Relaxed structures: BaSrZr2O6

The crystal structure of BaSrZr2O6 was changed from Pmm2 to Cmmm or P4/mmm. The composition was held, and the atoms and the lattice relaxed within each structure's symmetry.

BaSrZr2O6 (Cmmm), unstable to distortion according to a learned potential, relaxed in r2SCAN:
{"group": "Cmmm", "cell": {"a": 8.279, "b": 8.332, "c": 4.196}, "sites": [["Ba", "2d", 0, 0, 0.5], ["O", "4f", 0.25, 0.25, 0.5], ["O", "4g", 0.2119, 0.5, 0], ["O", "4i", 0, 0.218, 0], ["Sr", "2c", 0, 0.5, 0.5], ["Zr", "4e", 0.25, 0.25, 0]]}

BaSrZr2O6 (Cmmm), unstable to distortion according to a learned potential, relaxed in PBEsol:
{"group": "Cmmm", "cell": {"a": 8.22, "b": 8.272, "c": 4.181}, "sites": [["Ba", "2d", 0, 0, 0.5], ["O", "4f", 0.25, 0.25, 0.5], ["O", "4g", 0.2066, 0.5, 0], ["O", "4i", 0, 0.2123, 0], ["Sr", "2c", 0, 0.5, 0.5], ["Zr", "4e", 0.25, 0.25, 0]]}
